Relaxed structures: Fe6Ga2Al

In Fe6Ga2Al, every Fe atom was replaced by Mn, Co or Ni. Each began in the structure of Fe6Ga2Al, and the atoms and the lattice relaxed within its symmetry.

Fe6Ga2Al (C2/m), spin-polarized, relaxed in PBEsol:
{"group": "C2/m", "cell": {"a": 4.438, "b": 12.861, "c": 4.248, "beta": 117.38}, "sites": [["Al", "2c", 0, 0, 0.5], ["Fe", "4i", 0.1465, 0.5, 0.8259], ["Fe", "8j", 0.1563, 0.332, 0.3333], ["Ga", "4g", 0, 0.1613, 0]]}

Mn6Ga2Al (C2/m), spin-polarized, unstable to distortion according to a learned potential, relaxed in PBEsol (doubtful):
{"group": "C2/m", "cell": {"a": 4.535, "b": 12.473, "c": 4.109, "beta": 116.51}, "sites": [["Al", "2c", 0, 0, 0.5], ["Ga", "4g", 0, 0.1635, 0], ["Mn", "4i", 0.151, 0.5, 0.8251], ["Mn", "8j", 0.1513, 0.3378, 0.326]]}

Co6Ga2Al (C2/m), spin-polarized, unstable to distortion according to a learned potential, relaxed in PBEsol:
{"group": "C2/m", "cell": {"a": 4.473, "b": 12.454, "c": 4.137, "beta": 117.32}, "sites": [["Al", "2c", 0, 0, 0.5], ["Co", "4i", 0.1627, 0.5, 0.8352], ["Co", "8j", 0.1639, 0.3365, 0.3312], ["Ga", "4g", 0, 0.1656, 0]]}

Ni6Ga2Al (C2/m), unstable to distortion according to a learned potential, relaxed in PBEsol:
{"group": "C2/m", "cell": {"a": 4.398, "b": 12.565, "c": 4.181, "beta": 117.6}, "sites": [["Al", "2c", 0, 0, 0.5], ["Ga", "4g", 0, 0.1664, 0], ["Ni", "4i", 0.169, 0.5, 0.8371], ["Ni", "8j", 0.1685, 0.3355, 0.3347]]}
